Computed properties of CdFeSn (P4/nmm)

CdFeSn was derived from CaMnSn (P4/nmm) by replacing Ca by Ba, then replacing Ba by Cd, then replacing Mn by Fe.

Method
We optimised the atoms and lattice with plane-wave r2SCAN+rVV10 in our DFT code, keeping the symmetry. We then ran the hybrid HSE06 (our DFT code) on the result.

Computing times, on virtual CPUs of a shared AMD EPYC server
Method | k-points | One run
r2SCAN+rVV10 (our DFT code) | 7×7×2 | 60 s on 2 CPUs
r2SCAN+rVV10 (our DFT code, second run) | 7×7×2 | 42 s on 4 CPUs
TASK (VASP) | 7×7×2 | not given
HSE06 (our DFT code) | 7×7×2 | 41 s on 12 CPUs
PBEsol+DMFT (w2dynamics) | 10×10×6 | not given
One run is the wall time to compute the 12-atom cell from scratch, at fixed geometry with those k-points, plus any analysis of its bands, orbitals and charges, which differs between methods. DMFT's k-points and times are for primitive cells, which can have fewer atoms, and one run covers its bands and all the iterations of its loop.

A machine-learned potential finds that this structure, once disturbed, distorts and gains at least 29 meV per atom. r2SCAN+rVV10 tends to overstate a metal's moments. HSE06 tends to make a metal's bands too wide and its moments too large, so a GGA is often nearer to measurement. The density of states is a broadened average over interpolated bands, and can be 20% or more from the value at the Fermi level itself. Bulk CdFeSn was computed with one antiparallel order, which can lower its symmetry. At its relaxed geometry under rVV10, the parallel order ends within 15 meV per magnetic atom, so the true order is left open. That test may not hold for r2SCAN+rVV10, which finds much larger moments.

Structure
The crystal is tetragonal (P4/nmm). Its 12-atom cell in JSON:
{"lattice_angstrom": [[4.3122, 0.0, 0.0], [0.0, 4.3122, 0.0], [0.0, 0.0, 12.7895]], "species": ["Cd", "Cd", "Cd", "Cd", "Fe", "Fe", "Fe", "Fe", "Sn", "Sn", "Sn", "Sn"], "fractional": [[0.5, 0.0, 0.1457], [0.0, 0.5, 0.3543], [0.5, 0.0, 0.6457], [0.0, 0.5, 0.8543], [0.0, 0.0, 0.0], [0.5, 0.5, 0.0], [0.0, 0.0, 0.5], [0.5, 0.5, 0.5], [0.5, 0.0, 0.3693], [0.0, 0.5, 0.1307], [0.5, 0.0, 0.8693], [0.0, 0.5, 0.6307]]}

Properties
Method | Formation energy (eV/atom) | Volume per atom (Å³) | Density of states within 0.4 eV of E_F (states/eV per atom)
r2SCAN+rVV10 | 0.210 | 19.82 | 0.54
HSE06 | n/a | n/a | 0.32

It has no band gap in r2SCAN+rVV10, and the states at the Fermi level are mainly Fe d. It has none in HSE06 either. All-electron LDA (VWN) in the program FLEUR disagrees on the density of states within 0.4 eV of E_F, giving 1.04 states/eV per atom. OptB86b-vdW in the program VASP disagrees on the density of states within 0.4 eV of E_F, giving 0.97 states/eV per atom. Dynamical mean-field theory (PBEsol+DMFT in w2dynamics; U = 6.6 eV and J = 0.82 eV on Fe d) describes the paramagnet at 600 K. Such results depend on U and J. The paramagnet is a metal whose quasiparticles are damped, so its mass enhancement is rough. It has a mass enhancement of 4.2 and unscreened d moments of up to 1.9 μB.

Stability
At 0 K, r2SCAN+rVV10 finds no imaginary vibration at the zone centre. In r2SCAN+rVV10 it is unstable against its elements.